Relaxed structures: TaCu

Biaxial strain was applied to TaCu in the (0001) plane. Positive strain is tensile. Indices refer to the conventional cell of the ordered crystal (R-3m). On the cubic axes of the simpler crystal in which Ta and Cu aren't told apart, (0001) is of the type {111}. The atoms and the rest of the lattice relaxed, so that the only stress is the imposed one.

TaCu (R-3m), +0.75% biaxial strain in the (0001) plane, relaxed in PBEsol (VASP):
{"group": "R-3m", "cell": {"a": 2.781, "c": 13.632}, "sites": [["Cu", "3a", 0, 0, 0], ["Ta", "3b", 0, 0, 0.5]]}

TaCu (R-3m), +1.5% biaxial strain in the (0001) plane, relaxed in PBEsol (VASP):
{"group": "R-3m", "cell": {"a": 2.801, "c": 13.564}, "sites": [["Cu", "3a", 0, 0, 0], ["Ta", "3b", 0, 0, 0.5]]}

TaCu (R-3m), +2.25% biaxial strain in the (0001) plane, relaxed in PBEsol (VASP):
{"group": "R-3m", "cell": {"a": 2.822, "c": 13.491}, "sites": [["Cu", "3a", 0, 0, 0], ["Ta", "3b", 0, 0, 0.5]]}

TaCu (R-3m), +2.25% biaxial strain in the (0001) plane, other dimensions held, relaxed in PBEsol (VASP):
{"group": "R-3m", "cell": {"a": 2.822, "c": 13.699}, "sites": [["Cu", "3a", 0, 0, 0], ["Ta", "3b", 0, 0, 0.5]]}
